Hexagonal V4AlC2P from first principles

The starting structure is a calculated one from the Open Quantum Materials Database.

How was it computed?
We optimised the atoms and lattice with plane-wave r2SCAN in our DFT code, keeping the symmetry. For comparison we relaxed it with the hybrid HSE06 (our DFT code) and PBEsol (our DFT code).

Computing times, on virtual CPUs of a shared AMD EPYC server
Method | k-points | One run
r2SCAN (our DFT code) | 15×15×3 | 39 s on 1 CPU
PBEsol (our DFT code) | 15×15×3 | 27 s on 1 CPU
OFR2 (VASP) | 15×15×3 | not given
r2SCAN+D3(BJ)-ATM (our DFT code) | 15×15×3 | 24 s on 1 CPU
HSE06 (our DFT code) | 12×12×3 | 45 s on 4 CPUs
PBEsol+DMFT (w2dynamics) | 20×20×4 | not given
One run is the wall time to compute the 8-atom cell from scratch, at fixed geometry with those k-points, plus any analysis of its bands, orbitals and charges, which differs between methods. DMFT's k-points and times are for primitive cells, which can have fewer atoms, and one run covers its bands and all the iterations of its loop.

The formation energy's elemental references include diamond-cubic C and orthorhombic P. The resistivity is only the part that phonons cause in a perfect, ordered crystal, by the Boltzmann equation with harmonic phonons and no thermal expansion. In tests, half of 74 compounds measured 1.1 to 2 times r2SCAN's value, or 1.2 to 2.1 times PBEsol's, in part from their defects. A quarter measured more, carbides often several times as much, and a few about a third less than was computed. The mean over directions is the inverse of the mean conductivity, and is near a polycrystal's value. HSE06 tends to make a metal's bands too wide and its moments too large, so a GGA is often nearer to measurement.

What does the calculation predict?
Property | r2SCAN | HSE06 | PBEsol
Formation energy (eV/atom) | −0.716 | −0.761 | −0.697
Volume per atom (Å³) | 11.46 | 11.20 | 11.25
Resistivity from phonons at 300 K (mean over directions), in μΩ cm | 19.6 | n/a | 15.7
Bulk modulus (GPa) | n/a | n/a | 205

It has no band gap in r2SCAN, and the states at the Fermi level are mainly V d. It has none in HSE06 either. Dynamical mean-field theory (PBEsol+DMFT in w2dynamics; U = 4.9 eV and J = 0.64 eV on V d; a static U of 2 eV on P p) describes the paramagnet at 600 K. Such results depend on U and J, and some true Mott insulators stay metals. The paramagnet is a Fermi liquid. It has a mass enhancement of 1.2 and no large unscreened d moment.

What is known of its stability?
At 0 K, r2SCAN finds no imaginary vibration in a supercell of 400 atoms.

Where are the atoms?
The crystal is hexagonal (P-6m2). Its primitive cell in POSCAR format:
V4AlC2P
1.0
2.9747 0 0
-1.4873 2.5761 0
0 0 11.9595
C Al P V
2 1 1 4
Direct
0.6667 0.3333 0.2657
0.6667 0.3333 0.7343
0 0 0
0.3333 0.6667 0.5
0 0 0.3616
0 0 0.6384
0.3333 0.6667 0.1784
0.3333 0.6667 0.8216